Relaxed structures: La2Cu2Cd

In La2Cu2Cd, every La atom was replaced by Y, Ce or Nd. Each began in the structure of La2Cu2Cd, and the atoms and the lattice relaxed within its symmetry.

La2Cu2Cd (Immm), relaxed in PBEsol (VASP):
{"group": "Immm", "cell": {"a": 4.531, "b": 5.973, "c": 8.342}, "sites": [["Cd", "2b", 0, 0.5, 0.5], ["Cu", "4g", 0, 0.2909, 0], ["La", "4i", 0, 0, 0.295]]}

La2Cu2Cd (Immm), relaxed in optB88-vdW (SIESTA):
{"group": "Immm", "cell": {"a": 4.49, "b": 6.049, "c": 8.633}, "sites": [["Cd", "2b", 0, 0.5, 0.5], ["Cu", "4g", 0, 0.2907, 0], ["La", "4i", 0, 0, 0.2941]]}

Y2Cu2Cd (Immm), relaxed in optB88-vdW (SIESTA):
{"group": "Immm", "cell": {"a": 4.34, "b": 5.848, "c": 8.207}, "sites": [["Cd", "2b", 0, 0.5, 0.5], ["Cu", "4g", 0, 0.2919, 0], ["Y", "4i", 0, 0, 0.293]]}

Y2Cu2Cd (Immm), held on the lattice of La2Cu2Cd, relaxed in PBEsol (VASP):
{"group": "Immm", "cell": {"a": 4.531, "b": 5.973, "c": 8.342}, "sites": [["Cd", "2b", 0, 0.5, 0.5], ["Cu", "4g", 0, 0.2956, 0], ["Y", "4i", 0, 0, 0.2905]]}
